Relaxed structures: V2GaC

Films of V2GaC with (11-20) faces were cut to different thicknesses. Each has the bulk's composition, and bare surfaces. Indices refer to the conventional cell of the ordered crystal (R-3m). The in-plane lattice was held at the bulk's, and all atoms relaxed.

V2GaC (R-3m), relaxed in PBEsol (VASP):
{"group": "R-3m", "cell": {"a": 2.905, "c": 19.256}, "sites": [["C", "3b", 0, 0, 0.5], ["Ga", "3a", 0, 0, 0], ["V", "6c", 0, 0, 0.2229]]}

The (11-20) surface of V2GaC (R-3m), 4.4 Å film, relaxed in r2SCAN (VASP):
12
Lattice="6.6714 -0.0005 0 -1.2802 4.8979 0 0 0 15.9052" pbc="T T F"
C 3.336 0 6.474
Ga -0.64 2.449 6.558
V 1.814 1.147 6.777
V 3.577 3.75 6.777
Ga 0 0 7.953
V 4.192 1.089 7.953
C 2.696 2.449 7.953
V 1.199 3.808 7.953
V 1.814 1.147 9.128
V 3.577 3.75 9.128
Ga -0.64 2.449 9.348
C 3.336 0 9.431

The (11-20) surface of V2GaC (R-3m), 4.4 Å film, relaxed in PBEsol (VASP):
12
Lattice="6.6344 0.0008 0 -1.2721 4.8671 0 0 0 15.9052" pbc="T T F"
C 3.317 0 6.481
Ga -0.636 2.434 6.557
V 1.803 1.15 6.779
V 3.559 3.718 6.779
Ga 0 0 7.953
V 4.166 1.08 7.953
C 2.681 2.434 7.953
V 1.197 3.788 7.953
V 1.803 1.15 9.126
V 3.559 3.718 9.126
Ga -0.636 2.434 9.348
C 3.317 0 9.424

The (11-20) surface of V2GaC (R-3m), 5.8 Å film, relaxed in r2SCAN (VASP):
16
Lattice="6.6714 -0.0005 0 -1.2802 4.8979 0 0 0 17.3577" pbc="T T F"
C 3.336 0 6.414
Ga -0.64 2.449 6.496
V 1.821 1.166 6.707
V 3.57 3.732 6.707
V 4.158 1.086 7.903
C 2.696 2.449 7.915
V 1.234 3.811 7.903
Ga 0 0 8.062
Ga -0.64 2.449 9.296
C 3.336 0 9.443
V 1.874 1.362 9.455
V 3.518 3.535 9.455
V 4.21 1.283 10.651
V 1.181 3.615 10.651
Ga 0 0 10.861
C 2.696 2.449 10.943

The (11-20) surface of V2GaC (R-3m), 5.8 Å film, relaxed in PBEsol (VASP):
16
Lattice="6.6344 0.0008 0 -1.2721 4.8671 0 0 0 17.3577" pbc="T T F"
C 3.317 0 6.442
Ga -0.636 2.434 6.522
V 1.825 1.198 6.697
V 3.537 3.67 6.697
V 4.137 1.082 7.912
C 2.681 2.434 7.942
V 1.226 3.786 7.912
Ga 0 0 8.021
Ga -0.636 2.434 9.337
C 3.317 0 9.416
V 1.862 1.352 9.446
V 3.501 3.516 9.446
V 4.173 1.237 10.661
V 1.189 3.631 10.661
Ga 0 0 10.836
C 2.681 2.434 10.916

The (11-20) surface of V2GaC (R-3m), 7.3 Å film, relaxed in r2SCAN (VASP):
20
Lattice="6.6714 -0.0005 0 -1.2802 4.8979 0 0 0 18.8103" pbc="T T F"
C 3.336 0 6.384
Ga -0.64 2.449 6.586
V 1.823 1.124 6.708
V 3.568 3.774 6.708
V 4.184 1.072 7.887
C 2.696 2.449 7.878
V 1.208 3.826 7.887
Ga 0 0 8.073
C 3.336 0 9.405
V 1.885 1.37 9.405
Ga -0.64 2.449 9.405
V 3.506 3.527 9.405
Ga 0 0 10.738
V 4.184 1.072 10.924
C 2.696 2.449 10.932
V 1.208 3.826 10.924
V 1.823 1.124 12.102
V 3.568 3.774 12.102
Ga -0.64 2.449 12.225
C 3.336 0 12.427

The (11-20) surface of V2GaC (R-3m), 7.3 Å film, relaxed in PBEsol (VASP):
20
Lattice="6.6344 0.0008 0 -1.2721 4.8671 0 0 0 18.8103" pbc="T T F"
C 3.317 0 6.425
Ga -0.636 2.434 6.575
V 1.825 1.166 6.695
V 3.537 3.702 6.695
V 4.156 1.074 7.908
C 2.681 2.434 7.907
V 1.206 3.794 7.908
Ga 0 0 8.035
C 3.317 0 9.405
V 1.874 1.363 9.405
Ga -0.636 2.434 9.405
V 3.488 3.505 9.405
Ga 0 0 10.775
V 4.156 1.074 10.902
C 2.681 2.434 10.903
V 1.206 3.794 10.902
V 1.825 1.166 12.115
V 3.537 3.702 12.115
Ga -0.636 2.434 12.236
C 3.317 0 12.385

The (11-20) surface of V2GaC (R-3m), 8.7 Å film, relaxed in r2SCAN (VASP):
24
Lattice="6.6714 -0.0005 0 -1.2802 4.8979 0 0 0 20.2629" pbc="T T F"
C 3.336 0 6.372
Ga -0.64 2.449 6.554
V 1.813 1.112 6.727
V 3.579 3.785 6.727
V 4.183 1.074 7.872
C 2.696 2.449 7.883
V 1.208 3.824 7.872
Ga 0 0 8.084
C 3.336 0 9.39
V 1.873 1.366 9.39
Ga -0.64 2.449 9.392
V 3.518 3.531 9.39
Ga 0 0 10.871
V 4.158 1.082 10.873
C 2.696 2.449 10.873
V 1.233 3.815 10.873
Ga -0.64 2.449 12.179
C 3.336 0 12.38
V 1.848 1.375 12.391
V 3.543 3.522 12.391
V 4.219 1.336 13.536
V 1.173 3.561 13.536
Ga 0 0 13.709
C 2.696 2.449 13.891

The (11-20) surface of V2GaC (R-3m), 8.7 Å film, relaxed in PBEsol (VASP):
24
Lattice="6.6344 0.0008 0 -1.2721 4.8671 0 0 0 20.2629" pbc="T T F"
C 3.317 0 6.413
Ga -0.636 2.434 6.539
V 1.819 1.161 6.709
V 3.544 3.707 6.709
V 4.153 1.076 7.897
C 2.681 2.434 7.919
V 1.209 3.792 7.897
Ga 0 0 8.035
C 3.317 0 9.39
V 1.86 1.358 9.405
Ga -0.636 2.434 9.39
V 3.502 3.51 9.405
Ga 0 0 10.872
V 4.138 1.076 10.858
C 2.681 2.434 10.873
V 1.224 3.792 10.858
Ga -0.636 2.434 12.228
C 3.317 0 12.344
V 1.845 1.358 12.366
V 3.517 3.51 12.366
V 4.18 1.273 13.554
V 1.182 3.595 13.554
Ga 0 0 13.724
C 2.681 2.434 13.85
